Monoclinic NaLiY2Te4 from first principles

NaLiY2Te4 was derived from NaLiY2S4 (C2/m; itself made from LiYS2 by substitution) by rearranging the Li and Y atoms into a pattern of space group Cm, then replacing S by Te.

VASP relaxed the cell in r2SCAN, with PBE PAW potentials (Li_sv, Na_pv, Y_sv, Te), a 520 eV cutoff, Gaussian smearing of 0.02 eV. That geometry also served for the hybrid HSE06@PBE (GPAW). A copy was also relaxed with PBEsol (GPAW).

Computing times, on virtual CPUs of a shared Intel Xeon server
Method | k-points | One run
r2SCAN (VASP) | 7×7×4 | not given
r2SCAN (GPAW) | 7×7×4 | 7.1 min on 8 CPUs
PBEsol (GPAW) | 7×7×4 | 4.6 min on 4 CPUs
mBJ (VASP) | 7×7×4 | not given
HSE06@PBE (GPAW) | 4×4×2 | 4.2 min on 2 CPUs
One run is the wall time to compute the 8-atom cell from scratch, at fixed geometry with those k-points, plus any analysis of its bands, orbitals and charges, which differs between methods.

Spin-orbit coupling is left out of the properties listed below, though the crystal holds Te.

Property | r2SCAN | HSE06@PBE | PBEsol
Band gap (eV) | 1.19 | 1.59 | 0.64
Formation energy (eV/atom) | −1.540 | n/a | −1.280
Volume per atom (Å³) | 30.23 | n/a | 28.82
Harmonic-mean electron mass (m_e) | 0.429 | n/a | 0.391

In r2SCAN the gap is indirect; the valence edge is mainly Te p; the conduction edge is mainly Y d.

At 0 K, the machine-learned potential SevenNet-l3i5 finds no imaginary vibration in a supercell of 64 atoms.

The crystal is monoclinic (Cm). Its primitive cell in JSON:
{"lattice_angstrom": [[-7.2831, -2.2022, 0.0272], [-7.2831, 2.2022, 0.0272], [1.4549, 0.0, -7.5454]], "species": ["Y", "Y", "Na", "Te", "Te", "Te", "Te", "Li"], "fractional": [[0.9992, 0.9992, 0.4909], [0.7503, 0.7503, 0.7612], [0.4978, 0.4978, 0.0085], [0.3712, 0.3712, 0.6177], [0.624, 0.624, 0.3891], [0.8678, 0.8678, 0.132], [0.1268, 0.1268, 0.8661], [0.2628, 0.2628, 0.2344]]}